Relaxed structures: Sc2Si4O11

A uniaxial stress strained Sc2Si4O11 along [100]. Positive strain is tensile. Indices refer to the conventional cell of the ordered crystal (P-1). The atoms and the rest of the lattice relaxed, so that the only stress is the imposed one.

Sc2Si4O11 (P-1), -1.6% uniaxial strain along [100], relaxed in r2SCAN+D3(BJ) (VASP):
{"group": "P-1", "cell": {"a": 5.204, "b": 5.301, "c": 9.851, "alpha": 88.5, "beta": 81.02, "gamma": 64.04}, "sites": [["O", "1e", 0.5, 0.5, 0], ["O", "2i", 0.04, 0.4336, 0.8533], ["O", "2i", 0.0987, 0.816, 0.3361], ["O", "2i", 0.1025, 0.3103, 0.372], ["O", "2i", 0.3927, 0.0039, 0.1458], ["O", "2i", 0.4061, 0.1976, 0.6274], ["Sc", "2i", 0.2972, 0.2952, 0.0001], ["Si", "2i", 0.0616, 0.3766, 0.6891], ["Si", "2i", 0.2955, 0.9844, 0.3097]]}

Sc2Si4O11 (P-1), -1.6% uniaxial strain along [100], relaxed in rev-vdW-DF2 (VASP):
{"group": "P-1", "cell": {"a": 5.24, "b": 5.338, "c": 9.953, "alpha": 88.25, "beta": 80.88, "gamma": 63.91}, "sites": [["O", "1e", 0.5, 0.5, 0], ["O", "2i", 0.0403, 0.4341, 0.8551], ["O", "2i", 0.0973, 0.8152, 0.3343], ["O", "2i", 0.1017, 0.309, 0.3705], ["O", "2i", 0.3928, 0.0035, 0.1441], ["O", "2i", 0.4073, 0.1993, 0.6287], ["Sc", "2i", 0.2981, 0.296, 0.0001], ["Si", "2i", 0.0623, 0.3776, 0.6913], ["Si", "2i", 0.2946, 0.9833, 0.3077]]}

Sc2Si4O11 (P-1), -0.8% uniaxial strain along [100], relaxed in r2SCAN+D3(BJ) (VASP):
{"group": "P-1", "cell": {"a": 5.246, "b": 5.297, "c": 9.84, "alpha": 88.34, "beta": 81.09, "gamma": 63.7}, "sites": [["O", "1e", 0.5, 0.5, 0], ["O", "2i", 0.0385, 0.4304, 0.8537], ["O", "2i", 0.1014, 0.8149, 0.3366], ["O", "2i", 0.1035, 0.31, 0.3719], ["O", "2i", 0.3914, 0.0031, 0.1454], ["O", "2i", 0.4038, 0.197, 0.6282], ["Sc", "2i", 0.2977, 0.2968, 0], ["Si", "2i", 0.0601, 0.3751, 0.6892], ["Si", "2i", 0.2967, 0.9832, 0.3096]]}

Sc2Si4O11 (P-1), -0.8% uniaxial strain along [100], relaxed in rev-vdW-DF2 (VASP):
{"group": "P-1", "cell": {"a": 5.283, "b": 5.333, "c": 9.941, "alpha": 88.1, "beta": 80.98, "gamma": 63.58}, "sites": [["O", "1e", 0.5, 0.5, 0], ["O", "2i", 0.0388, 0.431, 0.8556], ["O", "2i", 0.1002, 0.8141, 0.3348], ["O", "2i", 0.103, 0.3086, 0.3704], ["O", "2i", 0.3918, 0.0027, 0.1437], ["O", "2i", 0.4046, 0.1988, 0.6296], ["Sc", "2i", 0.2986, 0.2976, 0], ["Si", "2i", 0.0606, 0.3762, 0.6914], ["Si", "2i", 0.2962, 0.9821, 0.3075]]}

Sc2Si4O11 (P-1), +0.8% uniaxial strain along [100], relaxed in r2SCAN+D3(BJ) (VASP):
{"group": "P-1", "cell": {"a": 5.287, "b": 5.331, "c": 9.813, "alpha": 81.21, "beta": 87.99, "gamma": 63.03}, "sites": [["O", "1e", 0.5, 0.5, 0], ["O", "2i", 0.0018, 0.3898, 0.1448], ["O", "2i", 0.1868, 0.894, 0.6627], ["O", "2i", 0.1966, 0.3994, 0.6295], ["O", "2i", 0.3093, 0.1058, 0.3718], ["O", "2i", 0.4244, 0.0362, 0.8546], ["Sc", "2i", 0.3002, 0.2984, 0.9997], ["Si", "2i", 0.0192, 0.7007, 0.6905], ["Si", "2i", 0.3722, 0.0575, 0.6894]]}

Sc2Si4O11 (P-1), +0.8% uniaxial strain along [100], relaxed in rev-vdW-DF2 (VASP):
{"group": "P-1", "cell": {"a": 5.322, "b": 5.368, "c": 9.917, "alpha": 81.09, "beta": 87.74, "gamma": 62.93}, "sites": [["O", "1e", 0.5, 0.5, 0], ["O", "2i", 0.0013, 0.3904, 0.1431], ["O", "2i", 0.1881, 0.8948, 0.6647], ["O", "2i", 0.1985, 0.4001, 0.6309], ["O", "2i", 0.3076, 0.1053, 0.3703], ["O", "2i", 0.4253, 0.0365, 0.8565], ["Sc", "2i", 0.301, 0.2992, 0.9998], ["Si", "2i", 0.0205, 0.7011, 0.6926], ["Si", "2i", 0.3736, 0.0579, 0.6917]]}

Sc2Si4O11 (P-1), +1.6% uniaxial strain along [100], relaxed in r2SCAN+D3(BJ) (VASP):
{"group": "P-1", "cell": {"a": 5.282, "b": 5.373, "c": 9.8, "alpha": 81.21, "beta": 87.77, "gamma": 62.69}, "sites": [["O", "1e", 0.5, 0.5, 0], ["O", "2i", 0.0011, 0.3891, 0.1446], ["O", "2i", 0.1876, 0.8925, 0.6626], ["O", "2i", 0.1968, 0.398, 0.63], ["O", "2i", 0.3087, 0.1066, 0.3719], ["O", "2i", 0.4217, 0.0354, 0.855], ["Sc", "2i", 0.302, 0.2987, 0.9996], ["Si", "2i", 0.0206, 0.6998, 0.6906], ["Si", "2i", 0.371, 0.0568, 0.6895]]}

Sc2Si4O11 (P-1), +1.6% uniaxial strain along [100], relaxed in rev-vdW-DF2 (VASP):
{"group": "P-1", "cell": {"a": 5.316, "b": 5.41, "c": 9.905, "alpha": 81.06, "beta": 87.51, "gamma": 62.6}, "sites": [["O", "1e", 0.5, 0.5, 0], ["O", "2i", 0.0007, 0.3896, 0.1429], ["O", "2i", 0.1889, 0.8937, 0.6646], ["O", "2i", 0.1989, 0.399, 0.6314], ["O", "2i", 0.3071, 0.1058, 0.3703], ["O", "2i", 0.4227, 0.036, 0.8569], ["Sc", "2i", 0.3027, 0.2994, 0.9997], ["Si", "2i", 0.0219, 0.7005, 0.6927], ["Si", "2i", 0.3724, 0.0575, 0.6918]]}

Sc2Si4O11 (P-1), +1.6% uniaxial strain along [100], other dimensions held, relaxed in r2SCAN+D3(BJ) (VASP):
{"group": "P-1", "cell": {"a": 5.31, "b": 5.373, "c": 9.829, "alpha": 81.04, "beta": 88.07, "gamma": 63.0}, "sites": [["O", "1e", 0.5, 0.5, 0], ["O", "2i", 0.0026, 0.3884, 0.1439], ["O", "2i", 0.1856, 0.8942, 0.6637], ["O", "2i", 0.1932, 0.4004, 0.6317], ["O", "2i", 0.3117, 0.1039, 0.37], ["O", "2i", 0.422, 0.0365, 0.8556], ["Sc", "2i", 0.3014, 0.299, 0.9996], ["Si", "2i", 0.0176, 0.702, 0.6915], ["Si", "2i", 0.3695, 0.0586, 0.6905]]}

Sc2Si4O11 (P-1), +1.6% uniaxial strain along [100], other dimensions held, relaxed in rev-vdW-DF2 (VASP):
{"group": "P-1", "cell": {"a": 5.345, "b": 5.41, "c": 9.933, "alpha": 80.85, "beta": 87.78, "gamma": 62.88}, "sites": [["O", "1e", 0.5, 0.5, 0], ["O", "2i", 0.0021, 0.3885, 0.1422], ["O", "2i", 0.1865, 0.8962, 0.6656], ["O", "2i", 0.195, 0.4023, 0.633], ["O", "2i", 0.3103, 0.1024, 0.3685], ["O", "2i", 0.4227, 0.0372, 0.8575], ["Sc", "2i", 0.3022, 0.2998, 0.9997], ["Si", "2i", 0.0187, 0.7034, 0.6936], ["Si", "2i", 0.3705, 0.06, 0.6927]]}
